Orthorhombic Hf3Zr2C5 from first principles

The starting structure is that of HfC (Fm-3m), with 2/5 of the Hf replaced by Zr in one ordered arrangement.

Method
The geometry is from PBEsol (GPAW, 550 eV cutoff) under symmetry constraints. Values from the machine-learned potential SevenNet-l3i5 follow a separate relaxation.

Computing times, on virtual CPUs of a shared server
Method | k-points | One run
PBEsol (GPAW) | 9×9×9 | 7.5 min on 8 CPUs
SevenNet-l3i5 | n/a | under 1 s on 1 CPU
One run is the wall time to compute the 10-atom cell from scratch, at fixed geometry with those k-points, plus any analysis of its bands, orbitals and charges, which differs between methods.

The density of states is a broadened average over interpolated bands, and can be 20% or more from the value at the Fermi level itself. The formation energy's elemental references include diamond-cubic C.

Properties
Formation energy (eV/atom): PBEsol gives −0.976, SevenNet-l3i5 gives −0.944
Volume per atom (Å³): PBEsol gives 12.46, SevenNet-l3i5 gives 12.82
Bulk modulus (GPa): SevenNet-l3i5 gives 232
Density of states at E_F (states/eV per atom): PBEsol gives 0.14

It has no band gap in PBEsol.

Stability
At 0 K, SevenNet-l3i5 finds no imaginary vibration in a supercell of 80 atoms.

Structure
The crystal is orthorhombic (Immm). Its primitive cell in extended XYZ format, in Å:
10
Lattice="-3.2799 0 0 0 4.6336 0 1.64 -2.3168 -8.1963" pbc="T T T"
C -1.64 0 -6.571
C 0 2.317 -4.932
C -1.64 0 -3.264
C 0 2.317 -1.625
C -1.64 0 0
Zr 0 0 -4.922
Zr -1.64 2.317 -3.274
Hf 0 0 -1.631
Hf -1.64 2.317 0
Hf -1.64 2.317 -6.566